Orthorhombic Sr2IrPtGe6 from first principles

This crystal was derived from SrIrGe3 (I4mm) by replacing 50% of the Ir by Pt in an ordered pattern.

How was it computed?
Our DFT code relaxed the cell in r2SCAN, with our DFT code's soft PAW datasets, plane waves to 500 eV, Gaussian smearing of 0.1 eV. A copy was also relaxed with PBEsol (our DFT code), the machine-learned potential PET-MAD-S 1.6 and SG4 (VASP).

Computing times, on virtual CPUs of a shared AMD EPYC server
Method | k-points | One run
r2SCAN (our DFT code) | 6×6×5 | 2.1 min on 1 CPU
PBEsol (our DFT code) | 6×6×5 | 84 s on 1 CPU
SG4 (VASP) | 6×6×5 | not given
r2SCAN+SOC (our DFT code) | 6×6×5 | 2.4 min on 2 CPUs
HSE06 (our DFT code) | 6×6×5 | 1.9 min on 8 CPUs
PET-MAD-S 1.6 | n/a | under 1 s on 1 CPU
One run is the wall time to compute the 10-atom cell from scratch, at fixed geometry with those k-points, plus any analysis of its bands, orbitals and charges, which differs between methods.

SG4 is a GGA for solids, built on the semiclassical atom's expansion to fourth order. The density of states is a broadened average over interpolated bands, and can be 20% or more from the value at the Fermi level itself.

Where are the atoms?
The crystal is orthorhombic (Amm2). Its primitive cell in extended XYZ format, in Å:
10
Lattice="-2.2388 -2.2388 -5.0816 2.2388 2.2388 -5.0816 4.4855 -4.4855 0" pbc="T T T"
Ge 2.243 -2.243 -9.256
Ge 0 0 -4.115
Ge 2.236 -0.037 -2.604
Ge 2.249 -4.448 -2.604
Ge 0.037 -2.236 -2.604
Ge 4.448 -2.249 -2.604
Sr 0 0 -10.144
Sr 2.243 -2.243 -5.107
Pt 0 0 -6.592
Ir 2.243 -2.243 -1.51

What is known of its stability?
At 0 K, r2SCAN finds no imaginary vibration at the zone centre. Its r2SCAN energy of mixing from SrIrGe3 and SrPtGe3 in the I4mm structure is −6 meV/atom.

What does the calculation predict?
Property | r2SCAN | PBEsol | PET-MAD-S 1.6 | SG4
Formation energy (eV/atom) | −0.623 | −0.637 | −0.621 | −0.649
Volume per atom (Å³) | 20.41 | 20.04 | 20.44 | 19.96
Bulk modulus (GPa) | n/a | 93 | 81 | n/a
Density of states within 0.4 eV of E_F (states/eV per atom) | 0.30 | 0.31 | n/a | 0.31
Shear modulus (GPa) | n/a | 45 | 34 | n/a
Debye temperature from elasticity (K) | n/a | 285 | 251 | n/a

It has no band gap in r2SCAN. It has none in HSE06 either.